Crystal record: Cs2SnGeBr3Cl3 (Pmmm)

This crystal was built from Cs2SnGeBr6 (P4/mmm; itself made from CsSnBr3 by substitution) by replacing 50% of the Br by Cl in an ordered pattern.

VASP relaxed the cell in PBEsol, with PBE PAW potentials (Cl, Ge_d, Br, Sn_d, Cs_sv), a 500 eV cutoff, Gaussian smearing of 0.02 eV. That geometry also served for the hybrid HSE06 (VASP). A copy was also relaxed with the machine-learned potential PET-OMat-S.

Computing times, on virtual CPUs of a shared server
Method | k-points | One run
PBEsol (VASP) | 5×5×2 | not given
r2SCAN (GPAW) | 5×5×2 | 11 min on 8 CPUs
HSE06 (VASP) | 3×3×1 | not given
PET-OMat-S | n/a | under 1 s on 1 CPU
One run is the wall time to compute the 10-atom cell from scratch, at fixed geometry with those k-points, plus any analysis of its bands, orbitals and charges, which differs between methods.

A machine-learned potential finds that this structure, once disturbed, distorts and gains at least 18 meV per atom. The formation energy's elemental references include the Br2 molecule.

{"space_group": "Pmmm (No. 47)", "abc_angstrom": [5.481, 5.637, 10.727], "angles": [90, 90, 90], "sites": [["Ge", "1h", 0.5, 0.5, 0.5], ["Cl", "1e", 0, 0.5, 0], ["Br", "1b", 0.5, 0, 0], ["Cl", "2t", 0.5, 0.5, 0.2583], ["Br", "1g", 0, 0.5, 0.5], ["Br", "1d", 0.5, 0, 0.5], ["Sn", "1f", 0.5, 0.5, 0], ["Cs", "2q", 0, 0, 0.2541]]}

Band gap (eV): PBEsol gives 0.04, HSE06 gives 0.48
Formation energy (eV/atom): PBEsol gives −1.368, PET-OMat-S gives −1.431
Volume per atom (Å³): PBEsol gives 33.14, PET-OMat-S gives 35.69
Bulk modulus (GPa): PET-OMat-S gives 23

The PBEsol gap is so narrow that the bands may be crossed or inverted.

At 0 K, PET-OMat-S finds it unstable, with imaginary vibration at the zone centre (down to 114i cm⁻¹).